Relaxed structures: HfO2

Biaxial strain was applied to HfO2 in the (010) plane. Positive strain is tensile. The atoms and the rest of the lattice relaxed, so that the only stress is the imposed one.

HfO2 (Pnma), relaxed in PBE (VASP):
{"group": "Pnma", "cell": {"a": 5.553, "b": 3.331, "c": 6.504}, "sites": [["Hf", "4c", 0.2488, 0.75, 0.8922], ["O", "4c", 0.0206, 0.25, 0.6585], ["O", "4c", 0.1395, 0.25, 0.0767]]}

HfO2 (Pnma), -2% biaxial strain in the (010) plane, relaxed in PBE (VASP):
{"group": "Pnma", "cell": {"a": 5.442, "b": 3.392, "c": 6.374}, "sites": [["Hf", "4c", 0.2489, 0.75, 0.8939], ["O", "4c", 0.0213, 0.25, 0.6608], ["O", "4c", 0.1398, 0.25, 0.0764]]}

HfO2 (Pnma), -2% biaxial strain in the (010) plane, relaxed in LDA (SIESTA):
{"group": "Pnma", "cell": {"a": 5.362, "b": 3.315, "c": 6.25}, "sites": [["Hf", "4c", 0.2465, 0.75, 0.89], ["O", "4c", 0.0248, 0.25, 0.6637], ["O", "4c", 0.1412, 0.25, 0.0735]]}

HfO2 (Pnma), -1% biaxial strain in the (010) plane, relaxed in PBE (VASP):
{"group": "Pnma", "cell": {"a": 5.498, "b": 3.361, "c": 6.439}, "sites": [["Hf", "4c", 0.2488, 0.75, 0.8929], ["O", "4c", 0.0211, 0.25, 0.6596], ["O", "4c", 0.1395, 0.25, 0.0765]]}

HfO2 (Pnma), -1% biaxial strain in the (010) plane, relaxed in LDA (SIESTA):
{"group": "Pnma", "cell": {"a": 5.417, "b": 3.283, "c": 6.314}, "sites": [["Hf", "4c", 0.2461, 0.75, 0.8885], ["O", "4c", 0.025, 0.25, 0.6625], ["O", "4c", 0.1409, 0.25, 0.0736]]}

HfO2 (Pnma), +1% biaxial strain in the (010) plane, relaxed in PBE (VASP):
{"group": "Pnma", "cell": {"a": 5.609, "b": 3.305, "c": 6.569}, "sites": [["Hf", "4c", 0.249, 0.75, 0.8918], ["O", "4c", 0.0197, 0.25, 0.6574], ["O", "4c", 0.1396, 0.25, 0.0768]]}

HfO2 (Pnma), +1% biaxial strain in the (010) plane, relaxed in LDA (SIESTA):
{"group": "Pnma", "cell": {"a": 5.526, "b": 3.224, "c": 6.441}, "sites": [["Hf", "4c", 0.2455, 0.75, 0.8862], ["O", "4c", 0.0245, 0.25, 0.6608], ["O", "4c", 0.1409, 0.25, 0.0737]]}

HfO2 (Pnma), +2% biaxial strain in the (010) plane, relaxed in PBE (VASP):
{"group": "Pnma", "cell": {"a": 5.664, "b": 3.28, "c": 6.634}, "sites": [["Hf", "4c", 0.2493, 0.75, 0.8917], ["O", "4c", 0.0184, 0.25, 0.6565], ["O", "4c", 0.14, 0.25, 0.0769]]}

HfO2 (Pnma), +2% biaxial strain in the (010) plane, relaxed in LDA (SIESTA):
{"group": "Pnma", "cell": {"a": 5.581, "b": 3.196, "c": 6.505}, "sites": [["Hf", "4c", 0.2451, 0.75, 0.8851], ["O", "4c", 0.0238, 0.25, 0.6603], ["O", "4c", 0.1413, 0.25, 0.0735]]}

HfO2 (Pnma), +2% biaxial strain in the (010) plane, other dimensions held, relaxed in PBE (VASP):
{"group": "Pnma", "cell": {"a": 5.664, "b": 3.331, "c": 6.634}, "sites": [["Hf", "4c", 0.2486, 0.25, 0.3955], ["O", "4c", 0.0159, 0.25, 0.6545], ["O", "4c", 0.1387, 0.25, 0.079]]}

HfO2 (Pnma), +2% biaxial strain in the (010) plane, other dimensions held, relaxed in LDA (SIESTA):
{"group": "Pnma", "cell": {"a": 5.581, "b": 3.252, "c": 6.505}, "sites": [["Hf", "4c", 0.2467, 0.75, 0.8887], ["O", "4c", 0.0224, 0.25, 0.6588], ["O", "4c", 0.1403, 0.25, 0.075]]}
